Relaxed structures: CoRh2O4

Biaxial strain was applied to CoRh2O4 in the (001) plane. Positive strain is tensile. Indices refer to the conventional cell of the ordered crystal (Fd-3m). The atoms and the rest of the lattice relaxed, so that the only stress is the imposed one.

CoRh2O4 (Fd-3m), spin-polarized, relaxed in r2SCAN (VASP):
{"group": "Fd-3m", "origin": 2, "cell": {"a": 8.506}, "sites": [["Co", "8a", 0.125, 0.125, 0.125], ["O", "32e", 0.0089, 0.0089, 0.7411], ["Rh", "16d", 0, 0, 0.5]]}

CoRh2O4 (Fd-3m), -2% biaxial strain in the (001) plane, spin-polarized, relaxed in r2SCAN (VASP):
{"group": "I4_1/amd", "origin": 2, "cell": {"a": 5.893, "c": 8.706}, "sites": [["Co", "4a", 0, 0.25, 0.875], ["O", "16h", 0, 0.0112, 0.264], ["Rh", "8d", 0, 0, 0.5]]}

CoRh2O4 (Fd-3m), -2% biaxial strain in the (001) plane, spin-polarized, relaxed in PBEsol (VASP):
{"group": "I4_1/amd", "origin": 2, "cell": {"a": 5.84, "c": 8.619}, "sites": [["Co", "4a", 0, 0.25, 0.875], ["O", "16h", 0, 0.0101, 0.263], ["Rh", "8d", 0, 0, 0.5]]}

CoRh2O4 (Fd-3m), -1% biaxial strain in the (001) plane, spin-polarized, relaxed in r2SCAN (VASP):
{"group": "I4_1/amd", "origin": 2, "cell": {"a": 5.953, "c": 8.608}, "sites": [["Co", "4b", 0, 0.25, 0.375], ["O", "16h", 0, 0.0145, 0.7615], ["Rh", "8c", 0, 0, 0]]}

CoRh2O4 (Fd-3m), -1% biaxial strain in the (001) plane, spin-polarized, relaxed in PBEsol (VASP):
{"group": "I4_1/amd", "origin": 2, "cell": {"a": 5.9, "c": 8.523}, "sites": [["Co", "4a", 0, 0.25, 0.875], ["O", "16h", 0, 0.0133, 0.2606], ["Rh", "8d", 0, 0, 0.5]]}

CoRh2O4 (Fd-3m), +1% biaxial strain in the (001) plane, spin-polarized, relaxed in r2SCAN (VASP):
{"group": "I4_1/amd", "origin": 2, "cell": {"a": 6.073, "c": 8.407}, "sites": [["Co", "4a", 0, 0.25, 0.875], ["O", "16h", 0, 0.0209, 0.2563], ["Rh", "8d", 0, 0, 0.5]]}

CoRh2O4 (Fd-3m), +1% biaxial strain in the (001) plane, spin-polarized, relaxed in PBEsol (VASP):
{"group": "I4_1/amd", "origin": 2, "cell": {"a": 6.019, "c": 8.332}, "sites": [["Co", "4b", 0, 0.25, 0.375], ["O", "16h", 0, 0.0196, 0.7558], ["Rh", "8c", 0, 0, 0]]}

CoRh2O4 (Fd-3m), +2% biaxial strain in the (001) plane, spin-polarized, relaxed in r2SCAN (VASP):
{"group": "I4_1/amd", "origin": 2, "cell": {"a": 6.133, "c": 8.304}, "sites": [["Co", "4a", 0, 0.25, 0.875], ["O", "16h", 0, 0.024, 0.2536], ["Rh", "8d", 0, 0, 0.5]]}

CoRh2O4 (Fd-3m), +2% biaxial strain in the (001) plane, spin-polarized, relaxed in PBEsol (VASP):
{"group": "I4_1/amd", "origin": 2, "cell": {"a": 6.078, "c": 8.236}, "sites": [["Co", "4a", 0, 0.25, 0.875], ["O", "16h", 0, 0.0226, 0.2534], ["Rh", "8d", 0, 0, 0.5]]}

CoRh2O4 (Fd-3m), +2% biaxial strain in the (001) plane, other dimensions held, spin-polarized, relaxed in r2SCAN (VASP):
{"group": "I4_1/amd", "origin": 2, "cell": {"a": 6.133, "c": 8.504}, "sites": [["Co", "4a", 0, 0.25, 0.875], ["O", "16h", 0, 0.0222, 0.2574], ["Rh", "8d", 0, 0, 0.5]]}

CoRh2O4 (Fd-3m), +2% biaxial strain in the (001) plane, other dimensions held, spin-polarized, relaxed in PBEsol (VASP):
{"group": "I4_1/amd", "origin": 2, "cell": {"a": 6.078, "c": 8.428}, "sites": [["Co", "4a", 0, 0.25, 0.875], ["O", "16h", 0, 0.0212, 0.2571], ["Rh", "8d", 0, 0, 0.5]]}
